Hexagonal Nb3Ta5P8 from first principles

Nb3Ta5P8 was built from Nb3Mo5P8 (P3m1; itself made from MoP by substitution) by rearranging the Nb and Mo atoms into a pattern of space group P-6m2, then replacing Mo by Ta.

Structure relaxed by PBE in the program VASP. Relaxed separately: the machine-learned potential PET-OMat-S.

Computing times, on virtual CPUs of a shared server
Method | k-points | One run
PBE (VASP) | 12×12×1 | 4.9 min on 2 CPUs
PET-OMat-S | n/a | under 1 s on 1 CPU
One run is the wall time to compute the 16-atom cell from scratch, at fixed geometry with those k-points, plus any analysis of its bands, orbitals and charges, which differs between methods.

The density of states is a broadened average over interpolated bands, and can be 20% or more from the value at the Fermi level itself. The formation energy's elemental references include orthorhombic P.

The crystal is hexagonal (P-6m2). Its primitive cell in POSCAR format:
Nb3Ta5P8
1.0
1.6628 2.8801 0
-3.3257 0 0
0 0 26.667
P Nb Ta
8 3 5
Direct
0.6667 0.3333 0.0638
0.6667 0.3333 0.1889
0.6667 0.3333 0.3138
0.6667 0.3333 0.4388
0.6667 0.3333 0.5638
0.6667 0.3333 0.6888
0.6667 0.3333 0.8137
0.6667 0.3333 0.9388
0 0 0.2514
0 0 0.7512
0 0 0.0013
0 0 0.8762
0 0 0.1263
0 0 0.3764
0 0 0.5013
0 0 0.6262

Property | Method and value
Formation energy (eV/atom) | PBE gives −0.975, PET-OMat-S gives −0.948
Volume per atom (Å³) | PBE gives 15.96, PET-OMat-S gives 16.04
Bulk modulus (GPa) | PET-OMat-S gives 194
Density of states within 0.4 eV of E_F (states/eV per atom) | PBE gives 0.23

It has no band gap in PBE, and the states at the Fermi level are mainly Ta d and Nb d.

At 0 K, PET-OMat-S finds no imaginary vibration in a supercell of 64 atoms.